Relaxed structures: NiCuSi

Films of NiCuSi with (110) faces were cut to different thicknesses. Each has the bulk's composition, and bare surfaces. Indices refer to the conventional cell of the ordered crystal (F-43m). The in-plane lattice was held at the bulk's, and all atoms relaxed.

NiCuSi (F-43m), relaxed in revPBE (SIESTA):
{"group": "F-43m", "cell": {"a": 5.489}, "sites": [["Cu", "4d", 0.25, 0.25, 0.75], ["Ni", "4a", 0, 0, 0], ["Si", "4c", 0.25, 0.25, 0.25]]}

The (110) surface of NiCuSi (F-43m), 3.8 Å film, relaxed in PBEsol (VASP):
6
Lattice="5.371 0 0 0 3.7979 0 0 0 14.8991" pbc="T T F"
Cu 1.35 0 6.412
Ni 2.848 1.899 6.397
Si 3.858 0 7.032
Si 1.173 1.899 7.867
Ni 0.162 0 8.502
Cu 4.036 1.899 8.487

The (110) surface of NiCuSi (F-43m), 3.8 Å film, relaxed in revPBE (SIESTA):
6
Lattice="5.4886 0 0 0 3.8811 0 0 0 14.8991" pbc="T T F"
Cu 1.318 0 6.347
Ni 2.908 1.941 6.389
Si 4.006 0 6.94
Si 1.262 1.941 7.959
Ni 0.164 0 8.51
Cu 4.062 1.941 8.552

The (110) surface of NiCuSi (F-43m), 5.7 Å film, relaxed in PBEsol (VASP):
9
Lattice="5.371 0 0 0 3.7979 0 0 0 16.7982" pbc="T T F"
Cu 1.293 0 6.444
Ni 2.713 1.899 6.46
Si 3.909 0 6.762
Ni 0.121 0 8.399
Si 1.46 1.899 8.399
Cu 4.072 1.899 8.399
Si 3.909 0 10.036
Ni 2.713 1.899 10.338
Cu 1.293 0 10.354

The (110) surface of NiCuSi (F-43m), 5.7 Å film, relaxed in revPBE (SIESTA):
9
Lattice="5.4886 0 0 0 3.8811 0 0 0 16.7982" pbc="T T F"
Cu 1.266 0 6.341
Ni 2.78 1.941 6.43
Si 4.011 0 6.716
Ni 0.149 0 8.399
Si 1.509 1.941 8.399
Cu 4.184 1.941 8.399
Si 4.011 0 10.082
Ni 2.78 1.941 10.368
Cu 1.266 0 10.457

The (110) surface of NiCuSi (F-43m), 7.6 Å film, relaxed in PBEsol (VASP):
12
Lattice="5.371 0 0 0 3.7979 0 0 0 18.6972" pbc="T T F"
Cu 1.215 0 6.101
Ni 2.55 1.899 6.618
Si 3.774 0 6.762
Ni 0.23 0 8.177
Cu 4.127 1.899 8.429
Si 1.532 1.899 8.626
Si 4.218 0 10.071
Cu 1.442 0 10.269
Ni 2.915 1.899 10.52
Si 1.088 1.899 11.935
Ni 5.236 0 12.08
Cu 3.9 1.899 12.596

The (110) surface of NiCuSi (F-43m), 7.6 Å film, relaxed in revPBE (SIESTA):
12
Lattice="5.4886 0 0 0 3.8811 0 0 0 18.6972" pbc="T T F"
Cu 1.184 0 5.93
Ni 2.583 1.941 6.586
Si 3.853 0 6.695
Ni 0.277 0 8.126
Cu 4.236 1.941 8.407
Si 1.589 1.941 8.64
Si 4.333 0 10.057
Cu 1.491 0 10.29
Ni 3.021 1.941 10.572
Si 1.109 1.941 12.002
Ni 5.328 0 12.111
Cu 3.928 1.941 12.767

The (110) surface of NiCuSi (F-43m), 9.5 Å film, relaxed in PBEsol (VASP):
15
Lattice="5.371 0 0 0 3.7979 0 0 0 20.5963" pbc="T T F"
Cu 1.216 0 6.366
Ni 2.635 1.899 6.524
Si 3.854 0 6.712
Ni 0.086 0 8.35
Cu 4.086 1.899 8.381
Si 1.411 1.899 8.456
Cu 1.396 0 10.298
Si 4.156 0 10.298
Ni 2.782 1.899 10.298
Si 1.411 1.899 12.14
Ni 0.086 0 12.246
Cu 4.086 1.899 12.216
Si 3.854 0 13.885
Ni 2.635 1.899 14.072
Cu 1.216 0 14.231

The (110) surface of NiCuSi (F-43m), 9.5 Å film, relaxed in revPBE (SIESTA):
15
Lattice="5.4886 0 0 0 3.8811 0 0 0 20.5963" pbc="T T F"
Cu 1.184 0 6.208
Ni 2.684 1.941 6.463
Si 3.937 0 6.615
Ni 0.108 0 8.292
Cu 4.189 1.941 8.343
Si 1.452 1.941 8.429
Cu 1.435 0 10.298
Si 4.272 0 10.298
Ni 2.863 1.941 10.298
Si 1.452 1.941 12.167
Ni 0.108 0 12.304
Cu 4.189 1.941 12.253
Si 3.937 0 13.981
Ni 2.684 1.941 14.133
Cu 1.184 0 14.388
